Relaxed structures: Al2PAs

One point defect at a time was put into Al2PAs: Al vacancy (site 1 of 6); Al vacancy (site 2 of 6); As vacancy (site 3 of 3). The perfect cell has 48 atoms. Its lattice was held, and the atoms relaxed.

Al2PAs (Cm), relaxed in PBEsol:
{"group": "Cm", "cell": {"a": 20.462, "b": 3.94, "c": 6.822, "beta": 109.47}, "sites": [["Al", "2a", 0.0018, 0, 0.0099], ["Al", "2a", 0.1643, 0.5, 0.003], ["Al", "2a", 0.169, 0, 0.4974], ["Al", "2a", 0.3321, 0.5, 0.5053], ["Al", "2a", 0.3346, 0, 0.9945], ["Al", "2a", 0.4981, 0, 0.4898], ["As", "2a", 0.1247, 0.5, 0.6225], ["As", "2a", 0.2914, 0.5, 0.1248], ["As", "2a", 0.4585, 0.5, 0.6285], ["P", "2a", 0.1252, 0, 0.1279], ["P", "2a", 0.2919, 0, 0.625], ["P", "2a", 0.4583, 0, 0.1213]]}

A neutral Al vacancy (site 1 of 6) in Al2PAs (Cm), 48-atom cell, relaxed in PBEsol:
47
Lattice="7.9569 1.9699 6.4316 -2.274 -7.8798 6.4324 2.274 -7.8798 -6.4324" pbc="T T T"
Al 4.587 -7.886 -3.315
As 3.408 -9.848 -2.457
As 3.406 -5.923 -2.459
Al 3.346 -9.85 -0.004
Al 6.9 -7.885 -0.048
Al 3.36 -5.918 -0.003
Al 3.329 -1.971 0.012
Al -0.019 -11.794 0.067
Al 0.015 -7.871 0.059
Al -0.006 -3.944 0.082
P 2.257 -11.818 0.796
As 5.673 -9.844 0.79
P 2.272 -7.882 0.815
As 5.687 -5.917 0.78
P 2.269 -3.959 0.811
Al 9.112 -7.842 3.01
Al 9.105 -3.966 3.021
Al 2.309 -11.825 3.168
Al 5.646 -9.842 3.241
Al 2.326 -7.882 3.201
Al 5.652 -5.909 3.233
Al 2.331 -3.942 3.189
Al 5.648 -1.978 3.252
P 4.53 -11.805 4.003
As 1.13 -9.855 3.998
As 7.963 -9.813 4.014
P 4.554 -7.873 4.028
As 1.153 -5.911 4.032
As 7.967 -5.911 4.012
P 4.556 -3.949 4.035
As 7.964 -2.005 4.031
P 4.544 -0.004 4
Al 4.61 -11.823 6.376
Al 4.586 -7.877 6.414
Al 4.592 -3.942 6.42
Al 1.067 -5.939 6.486
P 6.858 -11.85 7.078
P 6.893 0.064 7.07
As 3.401 -9.854 7.236
P -0.03 -7.898 7.191
P 6.807 -7.838 7.281
As 3.432 -5.911 7.308
P 6.818 -3.966 7.297
Al 6.755 -7.813 9.687
Al 6.774 -3.994 9.696
Al 3.412 -5.902 9.778
As 5.642 -5.904 10.875

A neutral Al vacancy (site 2 of 6) in Al2PAs (Cm), 48-atom cell, relaxed in PBEsol:
47
Lattice="7.9569 1.9699 6.4316 -2.274 -7.8798 6.4324 2.274 -7.8798 -6.4324" pbc="T T T"
Al 2.29 -7.849 -6.336
Al 4.588 -7.847 -3.233
As 3.229 -5.931 -2.521
As 3.4 -9.83 -2.429
Al 3.315 -5.912 -0.056
Al 3.351 -9.843 0.023
Al 0 -7.85 0.005
Al 6.858 -7.874 -0.031
Al 0.003 -3.956 0.021
Al 3.365 -1.984 0.017
Al 0.016 -11.85 0.107
P 2.287 -11.818 0.836
As 5.675 -9.843 0.816
P 2.253 -7.873 0.804
As 5.662 -5.899 0.78
P 2.256 -3.947 0.807
Al 2.314 -11.887 3.221
Al 2.326 -7.873 3.184
Al 9.07 -7.729 3.152
Al 5.666 -5.867 3.248
Al 2.296 -3.936 3.185
Al 5.635 -9.848 3.269
Al 5.681 -2.002 3.264
As 1.158 -9.874 3.998
P 4.562 -7.856 4.02
As 1.125 -5.914 4.008
As 8.033 -5.59 3.954
P 4.514 -3.934 4.024
As 8.026 -2.248 3.981
P 4.56 -0.016 4.025
P 4.57 -11.839 4.065
As 7.951 -9.787 4.065
Al 4.586 -7.887 6.402
Al 4.57 -3.938 6.404
Al 4.662 -11.824 6.462
Al 1.081 -5.914 6.463
As 3.415 -9.863 7.242
P 6.837 -7.877 7.194
As 3.407 -5.915 7.247
P 6.81 -3.937 7.226
P 6.83 0.006 7.204
P 6.881 -11.822 7.348
P 0.01 -7.894 7.252
Al 6.822 -8.008 9.576
Al 6.788 -3.933 9.598
Al 3.379 -5.924 9.7
As 5.691 -5.974 10.485

A neutral As vacancy (site 3 of 3) in Al2PAs (Cm), 48-atom cell, spin-polarized, relaxed in PBEsol:
47
Lattice="7.9569 1.9699 6.4316 -2.274 -7.8798 6.4324 2.274 -7.8798 -6.4324" pbc="T T T"
Al 2.299 -7.864 -6.324
Al 4.613 -7.511 -3.235
Al 1.296 -5.916 -3.004
As 3.449 -9.655 -2.465
Al 3.156 -5.897 -0.25
Al 3.345 -9.848 -0.003
Al 6.828 -7.855 -0.037
Al 6.91 -3.967 0.042
Al 3.36 -1.977 -0.009
Al 0.018 -11.851 0.108
As 5.526 -5.898 0.668
P 2.287 -11.849 0.836
As 5.668 -9.848 0.799
P 2.234 -7.879 0.762
P 2.235 -3.925 0.779
Al 2.375 -12.194 3.221
Al -1.105 -9.877 3.18
Al 2.33 -7.944 3.158
Al 9.081 -7.859 3.187
Al 5.574 -5.893 3.154
Al 2.316 -3.858 3.167
Al 5.635 -1.967 3.232
Al 5.644 -9.866 3.251
As 1.216 -10.044 3.962
P 4.553 -7.882 4
As 1.173 -5.906 3.959
As 7.895 -5.9 4.025
P 4.532 -3.926 4.005
P 4.561 0.024 4.021
P 4.601 -11.859 4.078
As 7.959 -9.857 4.074
As 7.951 -1.968 4.067
Al 4.585 -7.88 6.391
Al 1.09 -5.911 6.407
Al 4.577 -3.94 6.392
Al 7.917 -5.933 6.484
Al 7.921 -1.931 6.512
As 3.412 -9.859 7.223
P 6.815 -7.905 7.236
As 3.406 -5.912 7.241
P 6.814 -3.935 7.216
P 6.787 0.034 7.245
P 0.016 -7.862 7.254
P 6.891 -11.832 7.41
Al 6.817 -3.937 9.589
Al 3.439 -5.919 9.701
As 5.74 -5.921 10.509
